Relaxed structures: SnGeSeTe

In SnGeSeTe, every Ge atom was replaced by Zn, Cd or Pb. Each began in the structure of SnGeSeTe, and the atoms and the lattice relaxed within its symmetry.

SnZnSeTe (R3m), unstable to distortion according to a learned potential, relaxed in r2SCAN+rVV10:
{"group": "R3m", "cell": {"a": 4.096, "c": 48.336}, "sites": [["Se", "3a", 0, 0, 0.3494], ["Se", "3a", 0, 0, 0.6125], ["Sn", "3a", 0, 0, 0.5067], ["Sn", "3a", 0, 0, 0.7442], ["Te", "3a", 0, 0, 0.1128], ["Te", "3a", 0, 0, 0.8753], ["Zn", "3a", 0, 0, 0.0075], ["Zn", "3a", 0, 0, 0.2707]]}

SnZnSeTe (R3m), unstable to distortion according to a learned potential, relaxed in rVV10:
{"group": "R3m", "cell": {"a": 4.193, "c": 47.079}, "sites": [["Se", "3a", 0, 0, 0.3524], ["Se", "3a", 0, 0, 0.6136], ["Sn", "3a", 0, 0, 0.5048], ["Sn", "3a", 0, 0, 0.7434], ["Te", "3a", 0, 0, 0.1136], ["Te", "3a", 0, 0, 0.8747], ["Zn", "3a", 0, 0, 0.0078], ["Zn", "3a", 0, 0, 0.2688]]}

SnCdSeTe (R3m), relaxed in r2SCAN+rVV10:
{"group": "R3m", "cell": {"a": 4.245, "c": 41.495}, "sites": [["Cd", "3a", 0, 0, 0.004], ["Cd", "3a", 0, 0, 0.7446], ["Se", "3a", 0, 0, 0.3754], ["Se", "3a", 0, 0, 0.6349], ["Sn", "3a", 0, 0, 0.26], ["Sn", "3a", 0, 0, 0.5001], ["Te", "3a", 0, 0, 0.1212], ["Te", "3a", 0, 0, 0.8807]]}

SnCdSeTe (R3m), relaxed in rVV10:
{"group": "R3m", "cell": {"a": 4.331, "c": 42.391}, "sites": [["Cd", "3a", 0, 0, 0.2554], ["Cd", "3a", 0, 0, 0.996], ["Se", "3a", 0, 0, 0.365], ["Se", "3a", 0, 0, 0.6245], ["Sn", "3a", 0, 0, 0.5001], ["Sn", "3a", 0, 0, 0.74], ["Te", "3a", 0, 0, 0.1193], ["Te", "3a", 0, 0, 0.8788]]}

SnPbSeTe (R3m), relaxed in r2SCAN+rVV10:
{"group": "R3m", "cell": {"a": 4.411, "c": 43.156}, "sites": [["Pb", "3a", 0, 0, 0.2515], ["Pb", "3a", 0, 0, 0.9984], ["Se", "3a", 0, 0, 0.3725], ["Se", "3a", 0, 0, 0.6252], ["Sn", "3a", 0, 0, 0.496], ["Sn", "3a", 0, 0, 0.743], ["Te", "3a", 0, 0, 0.1198], ["Te", "3a", 0, 0, 0.8725]]}

SnPbSeTe (R3m), relaxed in rVV10:
{"group": "R3m", "cell": {"a": 4.493, "c": 44.008}, "sites": [["Pb", "3a", 0, 0, 0.0017], ["Pb", "3a", 0, 0, 0.7482], ["Se", "3a", 0, 0, 0.375], ["Se", "3a", 0, 0, 0.6279], ["Sn", "3a", 0, 0, 0.2571], ["Sn", "3a", 0, 0, 0.5037], ["Te", "3a", 0, 0, 0.1272], ["Te", "3a", 0, 0, 0.8801]]}

SnCdSeTe (R3m), held on the lattice of SnGeSeTe, relaxed in r2SCAN+rVV10:
{"group": "R3m", "cell": {"a": 4.189, "c": 43.078}, "sites": [["Cd", "3a", 0, 0, 0.0037], ["Cd", "3a", 0, 0, 0.744], ["Se", "3a", 0, 0, 0.3759], ["Se", "3a", 0, 0, 0.6354], ["Sn", "3a", 0, 0, 0.2595], ["Sn", "3a", 0, 0, 0.4998], ["Te", "3a", 0, 0, 0.1216], ["Te", "3a", 0, 0, 0.8811]]}

SnCdSeTe (R3m), held on the lattice of SnGeSeTe, relaxed in rVV10:
{"group": "R3m", "cell": {"a": 4.285, "c": 44.067}, "sites": [["Cd", "3a", 0, 0, 0.0028], ["Cd", "3a", 0, 0, 0.7432], ["Se", "3a", 0, 0, 0.3766], ["Se", "3a", 0, 0, 0.6362], ["Sn", "3a", 0, 0, 0.2591], ["Sn", "3a", 0, 0, 0.4991], ["Te", "3a", 0, 0, 0.1222], ["Te", "3a", 0, 0, 0.8818]]}
